Trigonal MgB2HfO6 from first principles

This crystal was derived from MgB2TiO6 (R-3; itself made from MgB2SnO6 by substitution) by replacing Ti by Hf.

PBEsol: plane-wave DFT (VASP), gave the structure
G0W0@PBE: many-body GW (VASP), at the PBEsol geometry
MACE-MPA-0: machine-learned potential, relaxed for itself
r2SCAN: meta-GGA DFT (GPAW), at the PBEsol geometry

Computing times, on virtual CPUs of a shared server
Method | k-points | One run
PBEsol (VASP) | 6×6×6 | not given
r2SCAN (GPAW) | 6×6×6 | 9.2 min on 4 CPUs
HSE03 (VASP) | 4×4×4 | not given
G0W0@PBE (VASP) | 3×3×3 | not given
MACE-MPA-0 | n/a | under 1 s on 1 CPU
One run is the wall time to compute the 10-atom cell from scratch, at fixed geometry with those k-points, plus any analysis of its bands, orbitals and charges, which differs between methods.

The G0W0@PBE k-mesh misses a band edge, which was reached by a step of 0.29 eV along the PBEsol bands.

The crystal is trigonal, R-3 (No. 148, hexagonal axes), with a = 4.741 Å, c = 14.993 Å. Its sites are B 6c (0, 0, 0.2507); O 18f (0.3777, 0.0388, 0.0838); Mg 3a (0, 0, 0); Hf 3b (0, 0, 1/2). Hf has 6 O at 2.08 Å; Mg has 6 O at 2.12 Å; B has 3 O at 1.38 Å.

Property | Method and value
Band gap (eV) | PBEsol gives 4.93, G0W0@PBE gives 7.51, r2SCAN gives 5.60
Formation energy (eV/atom) | PBEsol gives −2.940, MACE-MPA-0 gives −3.015
Volume per atom (Å³) | PBEsol gives 9.73, MACE-MPA-0 gives 10.07
Mean static permittivity | PBEsol gives 11.6
Bulk modulus (GPa) | PBEsol gives 148, MACE-MPA-0 gives 133
Harmonic-mean electron mass (m_e) | PBEsol gives 1.880
Harmonic-mean hole mass (m_e) | PBEsol gives 2.09
Long-wavelength refractive index | PBEsol gives 1.87
Shear modulus (GPa) | PBEsol gives 82, MACE-MPA-0 gives 78

In PBEsol the gap is indirect; the valence edge is mainly O p; the conduction edge is mainly Hf d.

At 0 K, PBEsol finds no imaginary vibration at the zone centre.